Relaxed structures: PtGe2

Films of PtGe2 with (010) faces were cut to different thicknesses. Each has the bulk's composition, and bare surfaces. The in-plane lattice was held at the bulk's, and all atoms relaxed.

PtGe2 (Pnnm), relaxed in PBE (CP2K):
{"group": "Pnnm", "cell": {"a": 5.825, "b": 6.297, "c": 3.026}, "sites": [["Ge", "4g", 0.1695, 0.6279, 0], ["Pt", "2a", 0, 0, 0]]}

The (010) surface of PtGe2 (Pnnm), 6.2 Å film, relaxed in PBEsol (GPAW):
6
Lattice="2.9195 0 0 0 5.78 0 0 0 17.6986" pbc="T T F"
Ge 1.46 1.859 6.529
Pt 0 0.046 7.458
Ge 1.46 3.875 7.964
Ge 0 0.985 9.735
Pt 1.46 2.936 10.241
Ge 0 4.749 11.17

The (010) surface of PtGe2 (Pnnm), 6.2 Å film, relaxed in PBE (CP2K):
6
Lattice="3.0272 0 0 0 5.8231 0 0 0 17.6986" pbc="T T F"
Ge 1.514 1.855 6.48
Pt 0 0.053 7.439
Ge 1.514 3.914 7.95
Ge 0 1.003 9.748
Pt 1.514 2.965 10.259
Ge 0 4.767 11.219

The (010) surface of PtGe2 (Pnnm), 9.3 Å film, relaxed in PBEsol (GPAW):
9
Lattice="2.9195 0 0 0 5.78 0 0 0 20.8029" pbc="T T F"
Ge 1.46 1.8 6.514
Pt 0 5.75 7.411
Ge 1.46 3.792 8.036
Ge 0 1 9.621
Pt 1.46 2.89 10.401
Ge 0 4.78 11.182
Ge 1.46 1.988 12.767
Pt 0 0.03 13.392
Ge 1.46 3.98 14.289

The (010) surface of PtGe2 (Pnnm), 9.3 Å film, relaxed in PBE (CP2K):
9
Lattice="3.0272 0 0 0 5.8231 0 0 0 20.8029" pbc="T T F"
Ge 1.514 1.818 6.434
Pt 0 5.822 7.368
Ge 1.514 3.848 7.999
Ge 0 1.025 9.617
Pt 1.514 2.912 10.401
Ge 0 4.798 11.186
Ge 1.514 1.975 12.804
Pt 0 0.001 13.435
Ge 1.514 4.005 14.369

The (010) surface of PtGe2 (Pnnm), 12.4 Å film, relaxed in PBEsol (GPAW):
12
Lattice="2.9195 0 0 0 5.78 0 0 0 23.9073" pbc="T T F"
Ge 1.46 1.849 6.599
Pt 0 0.004 7.406
Ge 1.46 3.855 8.086
Ge 0 1.005 9.637
Pt 1.46 2.913 10.413
Ge 0 4.824 11.192
Ge 1.46 1.934 12.715
Pt 0 0.023 13.495
Ge 1.46 3.895 14.27
Ge 0 0.965 15.821
Pt 1.46 2.894 16.502
Ge 0 4.739 17.308

The (010) surface of PtGe2 (Pnnm), 12.4 Å film, relaxed in PBE (CP2K):
12
Lattice="3.0272 0 0 0 5.8231 0 0 0 23.9073" pbc="T T F"
Ge 1.514 1.855 6.494
Pt 0 0.021 7.345
Ge 1.514 3.9 8.019
Ge 0 1.016 9.614
Pt 1.514 2.928 10.382
Ge 0 4.837 11.182
Ge 1.514 1.926 12.725
Pt 0 0.017 13.525
Ge 1.514 3.928 14.293
Ge 0 0.989 15.888
Pt 1.514 2.933 16.563
Ge 0 4.766 17.413

The (010) surface of PtGe2 (Pnnm), 15.5 Å film, relaxed in PBEsol (GPAW):
15
Lattice="2.9195 0 0 0 5.78 0 0 0 27.0117" pbc="T T F"
Ge 1.46 1.806 6.601
Pt 0 5.744 7.421
Ge 1.46 3.813 8.082
Ge 0 0.937 9.665
Pt 1.46 2.855 10.403
Ge 0 4.756 11.229
Ge 1.46 1.92 12.722
Pt 0 0 13.506
Ge 1.46 3.86 14.29
Ge 0 1.024 15.782
Pt 1.46 2.925 16.609
Ge 0 4.843 17.347
Ge 1.46 1.967 18.93
Pt 0 0.036 19.591
Ge 1.46 3.974 20.411

The (010) surface of PtGe2 (Pnnm), 15.5 Å film, relaxed in PBE (CP2K):
15
Lattice="3.0272 0 0 0 5.8231 0 0 0 27.0117" pbc="T T F"
Ge 1.514 1.828 6.479
Pt 0 5.819 7.335
Ge 1.514 3.877 7.997
Ge 0 0.965 9.617
Pt 1.514 2.886 10.353
Ge 0 4.786 11.192
Ge 1.514 1.923 12.713
Pt 0 0 13.506
Ge 1.514 3.9 14.299
Ge 0 1.038 15.819
Pt 1.514 2.937 16.658
Ge 0 4.858 17.395
Ge 1.514 1.946 19.015
Pt 0 0.004 19.677
Ge 1.514 3.995 20.533
